Li2PdH4 (I4/mmm)

The starting structure is that of Na2PtH4 (I4/mmm), with Na replaced by Li and Pt replaced by Pd.

How was it computed?
The geometry is from PBE (GPAW, 500 eV cutoff) under symmetry constraints. Single-point runs followed with the hybrid HSE06 (VASP) and SCAN (VASP). Values from the machine-learned potential PET-OMat-S follow a separate relaxation.

Computing times, on virtual CPUs of a shared server
Method | k-points | One run
PBE (GPAW) | 7×7×7 | 50 s on 1 CPU
SCAN (VASP) | 7×7×7 | not given
HSE06 (VASP) | 4×4×4 | not given
PET-OMat-S | n/a | under 1 s on 1 CPU
One run is the wall time to compute the 7-atom cell from scratch, at fixed geometry with those k-points, plus any analysis of its bands, orbitals and charges, which differs between methods.

The HSE06 k-mesh misses a band edge, which was reached by a step of 0.09 eV along the PBE bands.

Where are the atoms?
The crystal is tetragonal (I4/mmm). Its primitive cell in fractional coordinates:
a, b, c = 4.443, 4.443, 4.443 Å; α, β, γ = 113.97°, 113.97°, 100.81°
H 0.2403 0.2403 0.4807
H 0.7597 0.7597 0.5193
H 0.2403 0.7597 0
H 0.7597 0.2403 0
Li 0.75 0.25 0.5
Li 0.25 0.75 0.5
Pd 0 0 0

Li has 8 H at 2.22 Å.

What is known of its stability?
At 0 K, PBE finds no imaginary vibration at the zone centre.

What does the calculation predict?
Band gap (eV): PBE gives 1.34, HSE06 gives 2.42, SCAN gives 1.65
Formation energy (eV/atom): PBE gives −0.304, PET-OMat-S gives −0.339
Volume per atom (Å³): PBE gives 9.48, PET-OMat-S gives 9.31
Bulk modulus (GPa): PBE gives 32, PET-OMat-S gives 32
Harmonic-mean electron mass (m_e): PBE gives 0.354, SCAN gives 0.360
Harmonic-mean hole mass (m_e): SCAN gives 1.43
Shear modulus (GPa): PBE gives 12, PET-OMat-S gives 17
Highest TO phonon at Γ (cm⁻¹): PBE gives 1871, PET-OMat-S gives 1854

In PBE the gap is indirect; the valence edge is mainly Pd d; the conduction edge is mainly Pd d.